Relaxed structures: HfZr4N5

A uniaxial stress strained HfZr4N5 along [001]. Positive strain is tensile. The atoms and the rest of the lattice relaxed, so that the only stress is the imposed one.

HfZr4N5 (I4/m), -0.5% uniaxial strain along [001], relaxed in PBEsol (VASP):
{"group": "I4/m", "cell": {"a": 7.19, "c": 4.515}, "sites": [["Hf", "2a", 0, 0, 0], ["N", "2b", 0, 0, 0.5], ["N", "8h", 0.0989, 0.705, 0], ["Zr", "8h", 0.0986, 0.6997, 0.5]]}

HfZr4N5 (I4/m), -1% uniaxial strain along [001], relaxed in PBEsol (VASP):
{"group": "I4/m", "cell": {"a": 7.195, "c": 4.492}, "sites": [["Hf", "2a", 0, 0, 0], ["N", "2b", 0, 0, 0.5], ["N", "8h", 0.0989, 0.705, 0], ["Zr", "8h", 0.0987, 0.6996, 0.5]]}

HfZr4N5 (I4/m), -1.5% uniaxial strain along [001], relaxed in PBEsol (VASP):
{"group": "I4/m", "cell": {"a": 7.201, "c": 4.469}, "sites": [["Hf", "2a", 0, 0, 0], ["N", "2b", 0, 0, 0.5], ["N", "8h", 0.099, 0.705, 0], ["Zr", "8h", 0.0987, 0.6995, 0.5]]}

HfZr4N5 (I4/m), -1.5% uniaxial strain along [001], other dimensions held, relaxed in PBEsol (VASP):
{"group": "I4/m", "cell": {"a": 7.185, "c": 4.469}, "sites": [["Hf", "2a", 0, 0, 0], ["N", "2b", 0, 0, 0.5], ["N", "8h", 0.099, 0.705, 0], ["Zr", "8h", 0.0987, 0.6995, 0.5]]}
